Relaxed structures: PtSSe

In PtSSe, one S atom in 9 was replaced by P, Cl or I. All runs used one cell of 27 atoms, in which the atoms and the lattice relaxed.

P substituting for S in PtSSe (P3m1), 1 in 9, relaxed in PBE+D3(BJ) (VASP):
{"group": "R3m", "cell": {"a": 11.036, "c": 14.03}, "sites": [["P", "3a", 0, 0, 0.8011], ["Pt", "9b", 0.2216, 0.1108, 0.5539], ["Pt", "9b", 0.2221, 0.4441, 0.5501], ["Pt", "9b", 0.2222, 0.1111, 0.2182], ["S", "3a", 0, 0, 0.1352], ["S", "3a", 0, 0, 0.4707], ["S", "18c", 0.001, 0.3342, 0.1354], ["Se", "9b", 0.1081, 0.2161, 0.6501], ["Se", "9b", 0.11, 0.22, 0.9758], ["Se", "9b", 0.1108, 0.2215, 0.312]]}

Cl substituting for S in PtSSe (P3m1), 1 in 9, relaxed in PBE+D3(BJ) (VASP):
{"group": "R3m", "cell": {"a": 11.038, "c": 14.39}, "sites": [["Cl", "3a", 0, 0, 0.7893], ["Pt", "9b", 0.2194, 0.4387, 0.5528], ["Pt", "9b", 0.2217, 0.1109, 0.5543], ["Pt", "9b", 0.222, 0.111, 0.2191], ["S", "3a", 0, 0, 0.1368], ["S", "3a", 0, 0, 0.4716], ["S", "18c", 0.0017, 0.3341, 0.1378], ["Se", "9b", 0.1104, 0.2208, 0.9757], ["Se", "9b", 0.1106, 0.2213, 0.311], ["Se", "9b", 0.1107, 0.5553, 0.3123]]}

I substituting for S in PtSSe (P3m1), 1 in 9, relaxed in PBE+D3(BJ) (VASP):
{"group": "R3m", "cell": {"a": 11.076, "c": 14.9}, "sites": [["I", "3a", 0, 0, 0.7803], ["Pt", "9b", 0.2192, 0.4384, 0.5519], ["Pt", "9b", 0.2217, 0.1109, 0.2197], ["Pt", "9b", 0.2221, 0.1111, 0.5555], ["S", "3a", 0, 0, 0.1407], ["S", "3a", 0, 0, 0.4757], ["S", "18c", 0.0036, 0.3342, 0.1411], ["Se", "9b", 0.1098, 0.5549, 0.3104], ["Se", "9b", 0.1102, 0.2204, 0.9725], ["Se", "9b", 0.1106, 0.2212, 0.3088]]}
